Ba2Al2O5 (I-42m)

Ba2Al2O5 was modelled from Ba2In2O5 (I-42m) by replacing In by Al.

Structure relaxed by r2SCAN in our DFT code. Also run on that structure: the hybrid HSE06 (VASP). Relaxed separately: PBEsol (our DFT code).

Computing times, on virtual CPUs of a shared AMD EPYC server
Method | k-points | One run
r2SCAN (our DFT code) | 6×6×6 | 43 s on 1 CPU
PBEsol (our DFT code) | 6×6×6 | 26 s on 1 CPU
r2SCAN+D3(BJ) (our DFT code) | 6×6×6 | 16 s on 1 CPU
HSE06 (VASP) | 3×3×3 | not given
DD-RSH-CAM (VASP) | 3×3×3 | not given
One run is the wall time to compute the 9-atom cell from scratch, at fixed geometry with those k-points, plus any analysis of its bands, orbitals and charges, which differs between methods. One run of DD-RSH-CAM (VASP) leaves out the run for its permittivity.

A machine-learned potential finds that this structure, once disturbed, distorts and gains at least 111 meV per atom.

Property | Method and value
Band gap (eV) | r2SCAN gives 3.37, HSE06 gives 4.37, PBEsol gives 2.27
Formation energy (eV/atom) | r2SCAN gives −3.052, PBEsol gives −2.868
Volume per atom (Å³) | r2SCAN gives 14.41, PBEsol gives 13.93
Harmonic-mean electron mass (m_e) | r2SCAN gives 0.551, PBEsol gives 0.525

In r2SCAN the gap is indirect; the valence edge is mainly O p. The hybrid DD-RSH-CAM in the program VASP disagrees on the band gap, giving 5.99 eV.

At 0 K, r2SCAN finds it unstable, with imaginary vibration at the zone centre (down to 231i cm⁻¹).

The crystal is tetragonal (I-42m). Its primitive cell in JSON:
{"lattice_angstrom": [[-2.8103, 2.8103, 4.1058], [2.8103, -2.8103, 4.1058], [2.8103, 2.8103, -4.1058]], "species": ["O", "O", "O", "O", "O", "Al", "Al", "Ba", "Ba"], "fractional": [[0.0, 0.0, 0.0], [0.0817, 0.4941, 0.0], [0.5059, 0.5059, 0.5875], [0.4941, 0.0817, 0.0], [0.9183, 0.9183, 0.4125], [0.2149, 0.2149, 0.0], [0.7851, 0.7851, 0.0], [0.0, 0.5, 0.5], [0.5, 0.0, 0.5]]}